Ti4VCN4 (Immm)

The starting structure is that of TiN (Fm-3m), with 1/5 of the N replaced by C and 1/5 of the Ti replaced by V in one ordered arrangement.

How was it computed?
We optimised the atoms and lattice with plane-wave r2SCAN in VASP, keeping the symmetry. For comparison we relaxed it with PBEsol (Quantum ESPRESSO) and the machine-learned potential MACE-MPA-0.

Computing times, on virtual CPUs of a shared server
Method | k-points | One run
r2SCAN (VASP) | 10×10×10 | not given
r2SCAN (GPAW) | 10×10×10 | 51 min on 8 CPUs
PBEsol (Quantum ESPRESSO) | 10×10×10 | not given
rSCAN (VASP) | 10×10×10 | not given
MACE-MPA-0 | n/a | under 1 s on 1 CPU
One run is the wall time to compute the 10-atom cell from scratch, at fixed geometry with those k-points, plus any analysis of its bands, orbitals and charges, which differs between methods.

The density of states is a broadened average over interpolated bands, and can be 20% or more from the value at the Fermi level itself. The formation energy's elemental references include diamond-cubic C.

What does the calculation predict?
Method | Formation energy (eV/atom) | Volume per atom (Å³) | Bulk modulus (GPa) | Density of states at E_F (states/eV per atom)
r2SCAN | −1.665 | 9.45 | n/a | 0.46
PBEsol | −1.635 | 9.21 | n/a | 0.45
MACE-MPA-0 | −1.521 | 9.43 | 276 | n/a

It has no band gap in r2SCAN, and the states at the Fermi level are mainly Ti d and V d.

What is known of its stability?
At 0 K, MACE-MPA-0 finds no imaginary vibration in a supercell of 80 atoms.

Where are the atoms?
data_Ti4VCN4
_symmetry_space_group_name_H-M 'Immm'
_symmetry_Int_Tables_number 71
_cell_length_a 2.99
_cell_length_b 4.215
_cell_length_c 14.99
_cell_angle_alpha 90
_cell_angle_beta 90
_cell_angle_gamma 90
loop_
_atom_site_label
_atom_site_fract_x
_atom_site_fract_y
_atom_site_fract_z
C1 0 0.5 0
N1 0.5 0 0.0997
N2 0 0.5 0.2008
Ti1 0 0 0.4022
Ti2 0 0 0.1991
V1 0 0 0